Trigonal BeZn5S3Te3 from first principles

BeZn5S3Te3 was built from MgZn5S3Te3 (P3m1; itself made from ZnS by substitution) by replacing Mg by Be.

How was it computed?
Structure relaxed by r2SCAN in our DFT code. Also run on that structure: the hybrid HSE06 (VASP).

Computing times, on virtual CPUs of a shared AMD EPYC server
Method | k-points | One run
r2SCAN (our DFT code) | 7×7×1 | 40 s on 1 CPU
r2SCAN+D4 (VASP) | 7×7×1 | not given
sX-LDA (VASP) | 4×4×1 | not given
HSE06 (VASP) | 4×4×1 | not given
One run is the wall time to compute the 12-atom cell from scratch, at fixed geometry with those k-points, plus any analysis of its bands, orbitals and charges, which differs between methods.

Spin-orbit coupling is left out of the properties listed below, though the crystal holds Te. The formation energy's elemental references include the S8 molecule. For the thermal conductivity, force constants were fitted to randomly displaced supercells, with k-meshes of their own, for the phonons' Boltzmann equation with three-phonon, four-phonon and isotope scattering. The crystal is perfect, ordered and at its 0 K volume, and conduction and scattering by electrons are left out. With r2SCAN or PBEsol, half of about 90 measured crystals came within a fifth and nine in ten within a factor of 2, not counting the softest and most anharmonic, for which no value is given. A random alloy can conduct several times less than an ordered one, and tens of times less if its masses differ widely. A learned potential lacks long-range dipole forces, and is typically 10 to 25% from DFT.

Where are the atoms?
The crystal is trigonal (P3m1). Its primitive cell in fractional coordinates:
a, b, c = 4.012, 4.012, 19.795 Å; α, β, γ = 90°, 90°, 120°
Be 0.3333 0.6667 0.0097
S 0.3333 0.6667 0.1159
S 0.3333 0.6667 0.4568
S 0.3333 0.6667 0.7973
Zn 0.6667 0.3333 0.1513
Zn 0.3333 0.6667 0.3397
Zn 0.6667 0.3333 0.4916
Zn 0.3333 0.6667 0.6801
Zn 0.6667 0.3333 0.8323
Te 0.6667 0.3333 0.2844
Te 0.6667 0.3333 0.6249
Te 0.6667 0.3333 0.966

What does the calculation predict?
Band gap (eV): r2SCAN gives 0.78, HSE06 gives 1.27
Formation energy (eV/atom): r2SCAN gives −0.703
Volume per atom (Å³): r2SCAN gives 23.00
Mean lattice thermal conductivity at 300 K (W/(m K)): r2SCAN gives 9.30

In r2SCAN the gap is direct; the valence edge is mainly Te p; the conduction edge is mainly Zn s. LDA in the program GPAW disagrees on the band gap, giving 0.14 eV. vdW-DF3-opt1 typically makes a semiconductor's gap 1.2 eV too narrow. VdW-DF3-opt1 in the program Quantum ESPRESSO disagrees on the band gap, giving 0.15 eV.

What is known of its stability?
At 0 K, r2SCAN finds no imaginary vibration at the zone centre.